Computed properties of Ca2Mg3Cu (R-3m)

This crystal was built from Ca2Mg3Zn (R-3m) by replacing Zn by Cu.

Method
r2SCAN: meta-GGA DFT (our DFT code), gave the structure
PBEsol: plane-wave DFT (our DFT code), relaxed for itself

Computing times, on virtual CPUs of a shared AMD EPYC server
Method | k-points | One run
r2SCAN (our DFT code) | 7×7×7 | 38 s on 1 CPU
PBEsol (our DFT code) | 7×7×7 | 26 s on 1 CPU
r2SCAN+D4 (VASP) | 7×7×7 | not given
OFR2 (VASP) | 7×7×7 | not given
HSE06 (our DFT code) | 6×6×6 | 75 s on 4 CPUs
HSEsol (our DFT code) | 6×6×6 | 57 s on 4 CPUs
One run is the wall time to compute the 6-atom cell from scratch, at fixed geometry with those k-points, plus any analysis of its bands, orbitals and charges, which differs between methods.

The plasma energy is the unscreened one, from the bands' slopes on the Fermi surface, which was sampled on a fine grid of its own, and not on the k-mesh. It is not the plasmon's energy, which is shifted by transitions between bands. Among metals that have been measured, Drude fits to optical data mostly come within 10% of such values for simple and noble metals. They are up to about 40% lower for transition metals and their compounds, and lower still for strongly correlated ones. The mean over directions is a root mean square. The resistivity is only the part that phonons cause in a perfect, ordered crystal, by the Boltzmann equation with harmonic phonons and no thermal expansion. In tests, half of 74 compounds measured 1.1 to 2 times r2SCAN's value, or 1.2 to 2.1 times PBEsol's, in part from their defects. A quarter measured more, carbides often several times as much, and a few about a third less than was computed. The mean over directions is the inverse of the mean conductivity, and is near a polycrystal's value.

Structure
The crystal is trigonal (R-3m). Its primitive cell in POSCAR format:
Ca2Mg3Cu
1.0
3.0099 1.7378 4.7977
-3.0099 1.7378 4.7977
0 -3.4755 4.7977
Mg Ca Cu
3 2 1
Direct
0 0 0.5
0.5 0 0
0 0.5 0
0.3733 0.3733 0.3733
0.6267 0.6267 0.6267
0 0 0

Properties
Formation energy (eV/atom): r2SCAN gives −0.055, PBEsol gives −0.057
Volume per atom (Å³): r2SCAN gives 25.09, PBEsol gives 24.42
Resistivity from phonons at 300 K (mean over directions), in μΩ cm: r2SCAN gives 11.7, PBEsol gives 14.9
Drude plasma energy (mean over directions), in eV: r2SCAN gives 5.37, PBEsol gives 5.05

It has no band gap in r2SCAN. It has none in HSE06 or HSEsol either.

Stability
At 0 K, r2SCAN finds no imaginary vibration in a supercell of 48 atoms.